Relaxed structures: ZrNiGe

In ZrNiGe, every Zr atom was replaced by Ti or Nb. Each began in the structure of ZrNiGe, and the atoms and the lattice relaxed within its symmetry.

ZrNiGe (P4/nmm), relaxed in OFR2 (VASP):
{"group": "P4/nmm", "origin": 2, "cell": {"a": 3.823, "c": 6.386}, "sites": [["Ge", "2c", 0.25, 0.25, 0.2383], ["Ni", "2a", 0.25, 0.75, 0], ["Zr", "2c", 0.25, 0.25, 0.6772]]}

ZrNiGe (P4/nmm), relaxed in rSCAN (VASP):
{"group": "P4/nmm", "origin": 2, "cell": {"a": 3.84, "c": 6.412}, "sites": [["Ge", "2c", 0.25, 0.25, 0.2368], ["Ni", "2a", 0.25, 0.75, 0], ["Zr", "2c", 0.25, 0.25, 0.6773]]}

TiNiGe (P4/nmm), relaxed in rSCAN (VASP):
{"group": "P4/nmm", "origin": 2, "cell": {"a": 3.661, "c": 6.222}, "sites": [["Ge", "2c", 0.25, 0.25, 0.2544], ["Ni", "2a", 0.25, 0.75, 0], ["Ti", "2c", 0.25, 0.25, 0.6745]]}

NbNiGe (P4/nmm), relaxed in OFR2 (VASP):
{"group": "P4/nmm", "origin": 2, "cell": {"a": 3.613, "c": 6.476}, "sites": [["Ge", "2c", 0.25, 0.25, 0.235], ["Nb", "2c", 0.25, 0.25, 0.644], ["Ni", "2a", 0.25, 0.75, 0]]}

NbNiGe (P4/nmm), relaxed in rSCAN (VASP):
{"group": "P4/nmm", "origin": 2, "cell": {"a": 3.628, "c": 6.522}, "sites": [["Ge", "2c", 0.25, 0.25, 0.2327], ["Nb", "2c", 0.25, 0.25, 0.6429], ["Ni", "2a", 0.25, 0.75, 0]]}

NbNiGe (P4/nmm), held on the lattice of ZrNiGe, relaxed in r2SCAN (our DFT code):
{"group": "P4/nmm", "origin": 2, "cell": {"a": 3.84, "c": 6.421}, "sites": [["Ge", "2c", 0.25, 0.25, 0.2382], ["Nb", "2c", 0.25, 0.25, 0.6643], ["Ni", "2a", 0.25, 0.75, 0]]}

NbNiGe (P4/nmm), held on the lattice of ZrNiGe, relaxed in PBEsol (our DFT code):
{"group": "P4/nmm", "origin": 2, "cell": {"a": 3.809, "c": 6.391}, "sites": [["Ge", "2c", 0.25, 0.25, 0.2385], ["Nb", "2c", 0.25, 0.25, 0.6624], ["Ni", "2a", 0.25, 0.75, 0]]}

NbNiGe (P4/nmm), held on the lattice of ZrNiGe, relaxed in rSCAN (VASP):
{"group": "P4/nmm", "origin": 2, "cell": {"a": 3.84, "c": 6.412}, "sites": [["Ge", "2c", 0.25, 0.25, 0.2372], ["Nb", "2c", 0.25, 0.25, 0.6636], ["Ni", "2a", 0.25, 0.75, 0]]}
